Relaxed structures: InGa6AlSb8

One point defect at a time was put into InGa6AlSb8: Ga vacancy (site 5 of 6); In-on-Ga antisite (site 6 of 6); In-on-Sb antisite (site 5 of 8). The perfect cell has 32 atoms. Its lattice was held, and the atoms relaxed.

A neutral Ga vacancy (site 5 of 6) in InGa6AlSb8 (P1), 32-atom cell, relaxed in r2SCAN:
31
Lattice="-7.2567 2.189 -0.0016 0 8.7561 0 -4.6211 -2.189 -14.9416" pbc="T T T"
Sb -9.228 4.439 -14.828
Sb -9.3 0.007 -14.531
Ga -8.651 2.29 -13.263
Ga -8.635 6.52 -13.212
Sb -6.014 2.21 -12.832
Sb -6.014 6.573 -12.814
In -5.28 0.016 -11.245
In -5.287 4.385 -11.226
Sb -9.754 2.22 -10.765
Sb -9.767 6.541 -10.738
Ga -9.213 4.368 -9.255
Ga -9.193 8.761 -9.331
Sb -6.602 -0.002 -8.745
Sb -6.608 4.374 -8.723
Al -5.911 2.179 -7.363
Al -5.913 6.568 -7.364
Sb -3.256 6.558 -6.953
Sb -3.268 2.161 -6.877
Ga -2.627 4.386 -5.482
Ga -2.611 -0.056 -5.449
Sb -7.214 2.149 -5.022
Sb -7.245 6.569 -5.039
Ga -6.529 4.371 -3.687
Ga -6.536 8.724 -3.597
Sb -3.924 4.493 -3.117
Sb -3.892 8.565 -3.039
Ga -3.332 2.178 -1.922
Sb -0.959 6.596 -1.535
Sb -0.699 2.207 -1.435
Ga -7.286 6.665 -0.181
Ga -7.292 10.895 -0.166

A neutral Ga vacancy (site 5 of 6) in InGa6AlSb8 (P1), 32-atom cell, relaxed in PBEsol:
31
Lattice="-7.2316 2.1819 0.0018 0.0002 8.7284 -0.0001 -4.5983 -2.182 -14.8774" pbc="T T T"
Sb -9.128 4.438 -14.874
Sb -9.266 0.005 -14.485
Ga -8.607 2.297 -13.242
Ga -8.607 6.485 -13.171
Sb -5.973 2.203 -12.807
Sb -5.993 6.555 -12.766
In -5.247 0.021 -11.2
In -5.272 4.367 -11.177
Sb -9.702 2.224 -10.737
Sb -9.733 6.512 -10.697
Ga -9.159 8.736 -9.305
Ga -9.184 4.353 -9.196
Sb -6.575 -0.001 -8.711
Sb -6.581 4.36 -8.676
Al -5.889 2.168 -7.315
Al -5.883 6.552 -7.321
Sb -3.23 6.539 -6.918
Sb -3.252 2.148 -6.813
Ga -2.603 -0.067 -5.386
Ga -2.625 4.377 -5.435
Sb -7.182 2.135 -4.965
Sb -7.222 6.548 -4.998
Ga -6.483 4.36 -3.655
Ga -6.517 8.686 -3.543
Sb -3.888 4.559 -3.05
Sb -3.876 8.463 -2.958
Ga -3.34 2.173 -1.95
Sb -1.051 6.57 -1.533
Sb -0.712 2.2 -1.431
Ga -7.229 6.657 -0.21
Ga -7.276 10.846 -0.177

A neutral In-on-Ga antisite (site 6 of 6) in InGa6AlSb8 (P1), 32-atom cell, relaxed in r2SCAN:
32
Lattice="-7.2567 2.189 -0.0016 0 8.7561 0 -4.6211 -2.189 -14.9416" pbc="T T T"
Sb -9.283 0.021 -14.494
Sb -9.295 4.358 -14.482
Ga -8.61 6.568 -13.162
Ga -8.618 2.187 -13.096
Sb -6.002 2.187 -12.761
Sb -6.002 6.567 -12.777
In -5.283 -0.007 -11.21
In -5.27 4.382 -11.217
Sb -9.757 6.576 -10.77
Sb -9.779 2.182 -10.707
Ga -9.208 4.399 -9.351
Ga -9.195 8.736 -9.324
Sb -6.644 4.378 -8.769
Sb -6.617 0 -8.74
Al -5.923 2.206 -7.42
Al -5.953 6.55 -7.41
Sb -3.294 2.28 -7.063
Sb -3.316 6.479 -7.05
In -2.621 0 -5.582
Ga -2.624 4.38 -5.588
Sb -7.127 2.187 -5.058
Sb -7.26 6.568 -5.088
Ga -6.575 4.397 -3.708
Ga -6.603 8.735 -3.689
Sb -3.951 4.392 -3.263
Sb -4.012 8.744 -3.142
Ga -3.32 2.21 -1.855
Ga -3.312 6.546 -1.828
Sb -0.682 2.19 -1.439
Sb -0.688 6.567 -1.415
Ga -7.264 2.195 -0.084
Ga -7.275 6.56 -0.078

A neutral In-on-Ga antisite (site 6 of 6) in InGa6AlSb8 (P1), 32-atom cell, relaxed in PBEsol:
32
Lattice="-7.2316 2.1819 0.0018 0.0002 8.7284 -0.0001 -4.5983 -2.182 -14.8774" pbc="T T T"
Sb -9.241 0.022 -14.43
Sb -9.255 4.343 -14.418
Ga -8.575 6.547 -13.108
Ga -8.582 2.18 -13.036
Sb -5.973 2.18 -12.703
Sb -5.975 6.545 -12.72
In -5.26 -0.008 -11.16
In -5.245 4.368 -11.167
Sb -9.743 2.174 -10.658
Sb -9.719 6.556 -10.723
Ga -9.176 4.385 -9.311
Ga -9.161 8.708 -9.283
Sb -6.591 0 -8.703
Sb -6.619 4.365 -8.733
Al -5.899 2.199 -7.387
Al -5.928 6.529 -7.376
Sb -3.276 2.273 -7.031
Sb -3.298 6.458 -7.019
In -2.61 0 -5.559
Ga -2.612 4.365 -5.561
Sb -7.234 6.547 -5.062
Sb -7.102 2.18 -5.031
Ga -6.55 4.384 -3.689
Ga -6.578 8.706 -3.67
Sb -3.937 4.379 -3.248
Sb -3.996 8.716 -3.128
Ga -3.308 2.205 -1.848
Ga -3.298 6.524 -1.819
Sb -0.681 2.183 -1.432
Sb -0.683 6.547 -1.407
Ga -7.236 2.189 -0.08
Ga -7.249 6.539 -0.075

A neutral In-on-Sb antisite (site 5 of 8) in InGa6AlSb8 (P1), 32-atom cell, relaxed in r2SCAN:
32
Lattice="-7.2567 2.189 -0.0016 0 8.7561 0 -4.6211 -2.189 -14.9416" pbc="T T T"
Sb -9.317 -0.03 -14.513
Sb -9.302 4.353 -14.51
Ga -8.644 2.156 -13.15
Ga -8.601 6.543 -13.134
In -6.046 2.206 -12.859
Sb -5.982 6.568 -12.736
In -5.301 0.109 -11.185
In -5.232 4.295 -11.197
Sb -9.764 2.189 -10.723
Sb -9.73 6.585 -10.704
Ga -9.166 4.379 -9.308
Ga -9.18 8.776 -9.281
Sb -6.595 -0.014 -8.697
Sb -6.586 4.391 -8.732
Al -5.906 2.198 -7.394
Al -5.916 6.559 -7.352
Sb -3.262 2.193 -6.984
Sb -3.27 6.566 -6.965
Ga -2.623 0.007 -5.585
Ga -2.621 4.374 -5.574
Sb -7.262 2.199 -5.103
Sb -7.266 6.563 -5.057
Ga -6.596 8.777 -3.752
Ga -6.603 4.365 -3.72
Sb -3.978 4.372 -3.263
Sb -3.973 8.758 -3.274
Ga -3.322 2.183 -1.871
Ga -3.331 6.568 -1.883
Sb -0.689 6.568 -1.48
Sb -0.684 2.194 -1.434
Ga -0.05 4.407 -0.103
Ga -0.051 8.741 -0.092

A neutral In-on-Sb antisite (site 5 of 8) in InGa6AlSb8 (P1), 32-atom cell, relaxed in PBEsol:
32
Lattice="-7.2316 2.1819 0.0018 0.0002 8.7284 -0.0001 -4.5983 -2.182 -14.8774" pbc="T T T"
Sb -9.279 -0.033 -14.447
Sb -9.26 4.337 -14.444
Ga -8.61 2.145 -13.088
Ga -8.561 6.521 -13.076
In -6.024 2.204 -12.809
Sb -5.951 6.548 -12.67
In -5.208 4.273 -11.153
In -5.284 0.118 -11.141
Sb -9.735 2.183 -10.675
Sb -9.694 6.567 -10.658
Ga -9.133 4.366 -9.27
Ga -9.148 8.751 -9.241
Sb -6.571 -0.014 -8.662
Sb -6.56 4.38 -8.701
Al -5.88 2.194 -7.364
Al -5.892 6.539 -7.317
Sb -3.244 2.187 -6.955
Sb -3.253 6.545 -6.934
Ga -2.611 0.008 -5.562
Ga -2.609 4.36 -5.549
Sb -7.235 2.193 -5.079
Sb -7.24 6.541 -5.026
Ga -6.577 4.349 -3.699
Ga -6.568 8.751 -3.735
Sb -3.956 8.731 -3.257
Sb -3.962 4.357 -3.246
Ga -3.308 2.176 -1.859
Ga -3.317 6.546 -1.874
Sb -0.685 6.545 -1.474
Sb -0.68 2.185 -1.423
Ga -0.042 4.391 -0.102
Ga -0.053 8.709 -0.088
